Relaxed structures: CrAs2

Hydrostatic pressure was applied to CrAs2. The atoms and the lattice relaxed at each pressure.

CrAs2 (Pnn2), spin-polarized, relaxed in PBEsol (Quantum ESPRESSO):
{"group": "Pnn2", "cell": {"a": 5.395, "b": 6.266, "c": 2.99}, "sites": [["As", "4c", 0.1735, 0.3697, 0.0013], ["Cr", "2a", 0, 0, 0.9975]]}

CrAs2 (Pnn2), spin-polarized, relaxed in N12 (VASP):
{"group": "Pnn2", "cell": {"a": 5.35, "b": 6.177, "c": 2.906}, "sites": [["As", "4c", 0.1734, 0.3687, 0.0009], ["Cr", "2a", 0, 0, 0.9982]]}

CrAs2 (Pnn2), at 2.5 GPa, spin-polarized, relaxed in r2SCAN (VASP):
{"group": "Pnn2", "cell": {"a": 5.383, "b": 6.307, "c": 3.057}, "sites": [["As", "4c", 0.1696, 0.3728, 0.0011], ["Cr", "2a", 0, 0, 0.9978]]}

CrAs2 (Pnn2), at 2.5 GPa, spin-polarized, relaxed in N12 (VASP):
{"group": "Pnn2", "cell": {"a": 5.329, "b": 6.136, "c": 2.877}, "sites": [["As", "4c", 0.1734, 0.3682, 0.0009], ["Cr", "2a", 0, 0, 0.9982]]}

CrAs2 (Pnn2), at 5 GPa, spin-polarized, relaxed in r2SCAN (VASP):
{"group": "Pnn2", "cell": {"a": 5.357, "b": 6.265, "c": 3.023}, "sites": [["As", "4c", 0.1696, 0.3723, 0.001], ["Cr", "2a", 0, 0, 0.998]]}

CrAs2 (Pnn2), at 5 GPa, spin-polarized, relaxed in PBEsol (Quantum ESPRESSO):
{"group": "Pnn2", "cell": {"a": 5.351, "b": 6.186, "c": 2.929}, "sites": [["As", "4c", 0.1735, 0.3688, 0.0011], ["Cr", "2a", 0, 0, 0.9977]]}

CrAs2 (Pnn2), at 5 GPa, spin-polarized, relaxed in N12 (VASP):
{"group": "Pnn2", "cell": {"a": 5.313, "b": 6.099, "c": 2.849}, "sites": [["As", "4c", 0.1734, 0.3677, 0.0009], ["Cr", "2a", 0, 0, 0.9982]]}

CrAs2 (Pnn2), at 7.5 GPa, spin-polarized, relaxed in r2SCAN (VASP):
{"group": "Pnn2", "cell": {"a": 5.334, "b": 6.228, "c": 2.993}, "sites": [["As", "4c", 0.1696, 0.3718, 0.001], ["Cr", "2a", 0, 0, 0.998]]}

CrAs2 (Pnn2), at 7.5 GPa, spin-polarized, relaxed in PBEsol (Quantum ESPRESSO):
{"group": "Pnn2", "cell": {"a": 5.333, "b": 6.153, "c": 2.901}, "sites": [["As", "4c", 0.1732, 0.3684, 0.0011], ["Cr", "2a", 0, 0, 0.9978]]}

CrAs2 (Pnn2), at 7.5 GPa, spin-polarized, relaxed in N12 (VASP):
{"group": "Pnn2", "cell": {"a": 5.297, "b": 6.064, "c": 2.824}, "sites": [["As", "4c", 0.1734, 0.3673, 0.0009], ["Cr", "2a", 0, 0, 0.9982]]}

CrAs2 (Pnn2), at 10 GPa, spin-polarized, relaxed in r2SCAN (VASP):
{"group": "Pnn2", "cell": {"a": 5.313, "b": 6.193, "c": 2.966}, "sites": [["As", "4c", 0.1696, 0.3714, 0.0009], ["Cr", "2a", 0, 0, 0.9981]]}

CrAs2 (Pnn2), at 10 GPa, spin-polarized, relaxed in PBEsol (Quantum ESPRESSO):
{"group": "Pnn2", "cell": {"a": 5.316, "b": 6.12, "c": 2.877}, "sites": [["As", "4c", 0.1731, 0.368, 0.0011], ["Cr", "2a", 0, 0, 0.9978]]}

CrAs2 (Pnn2), at 10 GPa, spin-polarized, relaxed in N12 (VASP):
{"group": "Pnn2", "cell": {"a": 5.283, "b": 6.032, "c": 2.801}, "sites": [["As", "4c", 0.1734, 0.3669, 0.0009], ["Cr", "2a", 0, 0, 0.9982]]}
